Computed properties of Nb2Cd3Ir3 (R-3m)

Nb2Cd3Ir3 was built from NbIr3 (Pm-3m) by making a 1 + 1 superlattice of Ir and Cd (111) planes.

Structure relaxed by r2SCAN in the program VASP. Also run on that structure: LAK (VASP). Relaxed separately: PBEsol (GPAW) and the machine-learned potential PET-OMat-S.

Computing times, on virtual CPUs of a shared Intel Xeon server
Method | k-points | One run
r2SCAN (VASP) | 8×8×8 | not given
r2SCAN (GPAW) | 8×8×8 | 2.3 min on 8 CPUs
PBEsol (GPAW) | 8×8×8 | 84 s on 6 CPUs
LAK (VASP) | 8×8×8 | not given
PET-OMat-S | n/a | under 1 s on 1 CPU
PBEsol+DMFT (w2dynamics) | 8×8×8 | not given
One run is the wall time to compute the 8-atom cell from scratch, at fixed geometry with those k-points, plus any analysis of its bands, orbitals and charges, which differs between methods. DMFT's k-points and times are for primitive cells, which can have fewer atoms, and one run covers its bands and all the iterations of its loop.

A machine-learned potential finds that this structure, once disturbed, distorts and gains at least 29 meV per atom. The density of states is a broadened average over interpolated bands, and can be 20% or more from the value at the Fermi level itself.

data_Nb2Cd3Ir3
_symmetry_space_group_name_H-M 'R-3m'
_symmetry_Int_Tables_number 166
_cell_length_a 5.763
_cell_length_b 5.763
_cell_length_c 13.993
_cell_angle_alpha 90
_cell_angle_beta 90
_cell_angle_gamma 120
loop_
_atom_site_label
_atom_site_fract_x
_atom_site_fract_y
_atom_site_fract_z
Nb1 0 0 0
Nb2 0 0 0.5
Cd1 0 0.5 0
Ir1 0 0.5 0.5

Formation energy (eV/atom): r2SCAN gives 0.047, PBEsol gives 0.070, PET-OMat-S gives 0.091
Volume per atom (Å³): r2SCAN gives 16.77, PBEsol gives 16.30, PET-OMat-S gives 17.15
Bulk modulus (GPa): PET-OMat-S gives 172
Density of states within 0.4 eV of E_F (states/eV per atom): r2SCAN gives 0.68, PBEsol gives 0.76, LAK gives 0.61

It has no band gap in r2SCAN, and the states at the Fermi level are mainly Ir d and Nb d. Dynamical mean-field theory (PBEsol+DMFT in w2dynamics; U = 3 eV and J = 0.48 eV on Nb d) describes the paramagnet at 600 K. Such results depend on U and J. The paramagnet is a Fermi liquid. It has a mass enhancement of 1.1 and no large unscreened d moment.

At 0 K, PET-OMat-S finds it unstable, with imaginary vibration at the zone centre (down to 90i cm⁻¹). In r2SCAN it is unstable against its elements.